Monoclinic Pb5Se5O from first principles

This crystal was modelled from Sn5Se5S (C2/m) by replacing Sn by Pb, then replacing S by O.

Method
Structure relaxed by r2SCAN in the program VASP. Also run on that structure: the hybrid HSE06 (VASP). Relaxed separately: PBEsol (GPAW) and the machine-learned potential MACE-MPA-0.

Computing times, on virtual CPUs of a shared Intel Xeon server
Method | k-points | One run
r2SCAN (VASP) | 6×6×4 | not given
PBEsol (GPAW) | 6×6×4 | 4.7 min on 8 CPUs
MS-PBEl (VASP) | 6×6×4 | not given
HSE06 (VASP) | 6×6×4 | not given
MACE-MPA-0 | n/a | under 1 s on 1 CPU
One run is the wall time to compute the 11-atom cell from scratch, at fixed geometry with those k-points, plus any analysis of its bands, orbitals and charges, which differs between methods. HSE06 (VASP) takes its exact exchange from every second k-point along each axis.

A machine-learned potential finds that this structure, once disturbed, distorts and gains at least 29 meV per atom. HSE06 tends to make a metal's bands too wide and its moments too large, so a GGA is often nearer to measurement. The density of states is a broadened average over interpolated bands, and can be 20% or more from the value at the Fermi level itself.

Properties
Method | Formation energy (eV/atom) | Volume per atom (Å³) | Bulk modulus (GPa) | Density of states within 0.4 eV of E_F (states/eV per atom)
r2SCAN | −0.515 | 28.06 | n/a | 0.44
HSE06 | n/a | n/a | n/a | 0.33
PBEsol | −0.395 | 26.73 | n/a | 0.44
MACE-MPA-0 | −0.475 | 28.91 | 28 | n/a

It has no band gap in r2SCAN, and the states at the Fermi level are mainly Se p and Pb s. It has none in HSE06 either. The tight-binding model GFN1-xTB disagrees on the bulk modulus, giving 71 GPa.

Stability
At 0 K, MACE-MPA-0 finds it unstable, with imaginary vibration at the zone centre (down to 180i cm⁻¹).

Structure
The crystal is monoclinic, C2/m (No. 12), with a = 13.741 Å, b = 5.829 Å, c = 8.233 Å, β = 110.6°. Its sites are O 2b (0, 1/2, 0); Se 2d (0, 1/2, 1/2), 4i (0.1741, 0, 0.348), 4i (0.1641, 0, 0.827); Pb 2a (0, 0, 0), 4i (0.3200, 0, 0.183), 4i (0.6271, 0, 0.277).